Relaxed structures: CdZnTe2

One point defect at a time was put into CdZnTe2: Cd vacancy; Te vacancy; Cd-on-Te antisite. The perfect cell has 32 atoms. Its lattice was held, and the atoms relaxed.

A neutral Cd vacancy in CdZnTe2 (P-4m2), 32-atom cell, spin-polarized, relaxed in PBEsol (VASP):
{"group": "I-42m", "cell": {"a": 12.52, "c": 12.641}, "sites": [["Cd", "2b", 0, 0, 0.5], ["Cd", "4c", 0, 0.5, 0], ["Cd", "8i", 0.2413, 0.2413, 0.9954], ["Te", "8i", 0.1091, 0.1091, 0.8738], ["Te", "8i", 0.1278, 0.1278, 0.3671], ["Te", "16j", 0.125, 0.3727, 0.136], ["Zn", "16j", 0.0048, 0.2445, 0.7523]]}

A neutral Te vacancy in CdZnTe2 (P-4m2), 32-atom cell, relaxed in PBEsol (VASP):
{"group": "Fmm2", "cell": {"a": 17.706, "b": 17.706, "c": 12.641}, "sites": [["Cd", "8d", 0.0787, 0, 0.644], ["Cd", "8d", 0.1304, 0, 0.1304], ["Cd", "16e", 0.1291, 0.2449, 0.6187], ["Te", "4a", 0, 0, 0.257], ["Te", "8b", 0.25, 0.25, 0.2608], ["Te", "8c", 0, 0.2467, 0.2508], ["Te", "8d", 0.2332, 0, 0.7477], ["Te", "16e", 0.1245, 0.1175, 0.4899], ["Te", "16e", 0.1275, 0.1244, 0.99], ["Zn", "8c", 0, 0.1247, 0.3748], ["Zn", "8c", 0, 0.1524, 0.8976], ["Zn", "16e", 0.2476, 0.1204, 0.3691]]}

A neutral Cd-on-Te antisite in CdZnTe2 (P-4m2), 32-atom cell, relaxed in PBEsol (VASP):
{"group": "Fmm2", "cell": {"a": 17.706, "b": 17.706, "c": 12.641}, "sites": [["Cd", "4a", 0, 0, 0.8008], ["Cd", "8d", 0.0812, 0, 0.6029], ["Cd", "8d", 0.1351, 0, 0.1356], ["Cd", "16e", 0.1271, 0.2417, 0.6251], ["Te", "4a", 0, 0, 0.2558], ["Te", "8b", 0.25, 0.25, 0.2619], ["Te", "8c", 0, 0.2383, 0.7586], ["Te", "8d", 0.2255, 0, 0.747], ["Te", "16e", 0.1259, 0.1242, 0.4778], ["Te", "16e", 0.1298, 0.1267, 0.0013], ["Zn", "8c", 0, 0.1303, 0.906], ["Zn", "8c", 0, 0.1307, 0.3649], ["Zn", "16e", 0.2462, 0.1203, 0.8681]]}
